Tetragonal LaIr2Ga2 from first principles

The starting structure is a calculated one from the Alexandria database (agm002921774).

Method
We optimised the atoms and lattice with plane-wave r2SCAN, keeping the symmetry. For comparison we relaxed it with PBEsol.

Computing times, on virtual CPUs of a shared AMD EPYC server
Method | k-points | One run
r2SCAN | 9×9×9 | 33 s on 1 CPU
PBEsol | 9×9×9 | 27 s on 1 CPU
r2SCAN+SOC | 9×9×9 | 83 s on 1 CPU
HSE06 | 7×7×7 | 48 s on 4 CPUs
HISS+SOC | 7×7×7 | 3.3 min on 12 CPUs
One run is the wall time to compute the 5-atom cell from scratch, at fixed geometry with those k-points, plus any analysis of its bands, orbitals and charges, which differs between methods.

The plasma energy is the unscreened one, from the bands' slopes on the Fermi surface, which was sampled on a fine grid of its own, and not on the k-mesh. It is not the plasmon's energy, which is shifted by transitions between bands. Among metals that have been measured, Drude fits to optical data mostly come within 10% of such values for simple and noble metals. They are up to about 40% lower for transition metals and their compounds, and lower still for strongly correlated ones. The mean over directions is a root mean square, and can be far from the value in any one direction: here the values in the basal plane and along c differ by a factor of up to 1.7. Spin-orbit coupling can matter with Ir: in tests on metals with 5d elements, it lowered the plasma energy by 5% typically and 17% at most. The resistivity is only the part that phonons cause in a perfect, ordered crystal, by the Boltzmann equation with harmonic phonons and no thermal expansion. In tests, half of 74 compounds measured 1.1 to 2 times r2SCAN's value, or 1.2 to 2.1 times PBEsol's, in part from their defects. A quarter measured more, carbides often several times as much, and a few about a third less than was computed. Spin-orbit coupling is left out, and can matter with Ir: in tests with Ta, W, Re, Ir and Pt, leaving it out put the resistivity 4 to 36% low. The mean over directions is the inverse of the mean conductivity, and is near a polycrystal's value.

Structure
The crystal is tetragonal (I4/mmm). Its primitive cell in extended XYZ format, in Å:
5
Lattice="0 -4.3048 0 -4.3048 0 0 2.1524 -2.1524 -5.081" pbc="T T T"
Ga -2.152 -2.152 -1.318
Ga 0 -4.305 -3.763
La 0 0 0
Ir -2.152 -4.305 -2.541
Ir 0 -2.152 -2.541

Stability
At 0 K, r2SCAN finds no imaginary vibration in a supercell of 135 atoms.

Properties
Property | r2SCAN | PBEsol
Formation energy (eV/atom) | −0.818 | −0.702
Volume per atom (Å³) | 18.83 | 18.35
Resistivity from phonons at 300 K (mean over directions), in μΩ cm | 21.4 | 19.4
Drude plasma energy (mean over directions), in eV | 4.47 | 4.70

It has no band gap in r2SCAN. It has none in HSE06 or HISS+SOC either.